Relaxed structures: Rh3Co4

The amount of Ru in Rh3Co4 was varied, by putting it in place of one Co atom (site 3 of 4) in cells of 28 and 7 atoms. In each cell the atoms and the lattice relaxed.

Rh3Co4 (R3m), spin-polarized, relaxed in r2SCAN:
{"group": "R3m", "cell": {"a": 2.615, "c": 43.984}, "sites": [["Co", "3a", 0, 0, 0.146], ["Co", "3a", 0, 0, 0.569], ["Co", "3a", 0, 0, 0.8577], ["Co", "3a", 0, 0, 0.9988], ["Rh", "3a", 0, 0, 0.2839], ["Rh", "3a", 0, 0, 0.432], ["Rh", "3a", 0, 0, 0.7127]]}

Rh3Co4 (R3m), spin-polarized, relaxed in r2SCAN+rVV10:
{"group": "R3m", "cell": {"a": 2.605, "c": 43.816}, "sites": [["Co", "3a", 0, 0, 0.1461], ["Co", "3a", 0, 0, 0.5689], ["Co", "3a", 0, 0, 0.8576], ["Co", "3a", 0, 0, 0.9987], ["Rh", "3a", 0, 0, 0.2839], ["Rh", "3a", 0, 0, 0.432], ["Rh", "3a", 0, 0, 0.7128]]}

Ru substituting for Co (site 3 of 4) in Rh3Co4 (R3m), 6.25% Ru, spin-polarized, relaxed in r2SCAN:
{"group": "R3m", "cell": {"a": 5.246, "c": 44.157}, "sites": [["Co", "3a", 0, 0, 0.0014], ["Co", "3a", 0, 0, 0.4308], ["Co", "3a", 0, 0, 0.8539], ["Co", "9b", 0.0002, 0.5001, 0.1423], ["Co", "9b", 0.0029, 0.5015, 0.0011], ["Co", "9b", 0.0097, 0.5048, 0.4301], ["Co", "9b", 0.1734, 0.3468, 0.1883], ["Rh", "3a", 0, 0, 0.2868], ["Rh", "3a", 0, 0, 0.5692], ["Rh", "3a", 0, 0, 0.7152], ["Rh", "9b", 0.0004, 0.5002, 0.5682], ["Rh", "9b", 0.1667, 0.3334, 0.0492], ["Rh", "9b", 0.1669, 0.3338, 0.6209], ["Ru", "3a", 0, 0, 0.1425]]}

Ru substituting for Co (site 3 of 4) in Rh3Co4 (R3m), 6.25% Ru, spin-polarized, relaxed in PBEsol:
{"group": "R3m", "cell": {"a": 5.186, "c": 43.521}, "sites": [["Co", "3a", 0, 0, 0.1463], ["Co", "3a", 0, 0, 0.5685], ["Co", "3a", 0, 0, 0.9988], ["Co", "9b", 0.0005, 0.5002, 0.8575], ["Co", "9b", 0.0075, 0.5038, 0.1456], ["Co", "9b", 0.1675, 0.335, 0.3323], ["Co", "9b", 0.1705, 0.3411, 0.9027], ["Rh", "3a", 0, 0, 0.2846], ["Rh", "3a", 0, 0, 0.4312], ["Rh", "3a", 0, 0, 0.7131], ["Rh", "9b", 0.0001, 0.5, 0.713], ["Rh", "9b", 0.0002, 0.5001, 0.2842], ["Rh", "9b", 0.1667, 0.3334, 0.7647], ["Ru", "3a", 0, 0, 0.8575]]}

Ru substituting for Co (site 3 of 4) in Rh3Co4 (R3m), 6.25% Ru, spin-polarized, relaxed in r2SCAN+rVV10:
{"group": "R3m", "cell": {"a": 5.225, "c": 44.002}, "sites": [["Co", "3a", 0, 0, 0.1461], ["Co", "3a", 0, 0, 0.569], ["Co", "3a", 0, 0, 0.9986], ["Co", "9b", 0.0133, 0.5066, 0.1451], ["Co", "9b", 0.1667, 0.3334, 0.191], ["Co", "9b", 0.1682, 0.3364, 0.3323], ["Co", "9b", 0.1716, 0.3433, 0.9032], ["Rh", "3a", 0, 0, 0.2848], ["Rh", "3a", 0, 0, 0.4308], ["Rh", "3a", 0, 0, 0.7132], ["Rh", "9b", 0.0001, 0.5, 0.2841], ["Rh", "9b", 0.0005, 0.5002, 0.7125], ["Rh", "9b", 0.1669, 0.3337, 0.765], ["Ru", "3a", 0, 0, 0.8575]]}

Ru substituting for Co (site 3 of 4) in Rh3Co4 (R3m), 25% Ru, spin-polarized, relaxed in r2SCAN:
7
Lattice="-1.3212 2.2884 0 1.3212 2.2884 0 -1.3212 -0.7628 -14.8643" pbc="T T T"
Co 0 1.526 -14.833
Rh -1.321 2.288 -12.728
Co -1.321 0.763 -10.615
Ru 0 1.526 -8.511
Co -1.321 2.288 -6.403
Rh 0 3.051 -4.33
Rh 0 1.526 -2.037

Ru substituting for Co (site 3 of 4) in Rh3Co4 (R3m), 25% Ru, spin-polarized, relaxed in PBEsol:
7
Lattice="-1.3049 2.2601 0 1.3049 2.2601 0 -1.3049 -0.7534 -14.609" pbc="T T T"
Co 0 1.507 -14.571
Rh -1.305 2.26 -12.492
Co -1.305 0.753 -10.409
Ru 0 1.507 -8.37
Co -1.305 2.26 -6.319
Rh 0 3.013 -4.259
Rh 0 1.507 -2.015
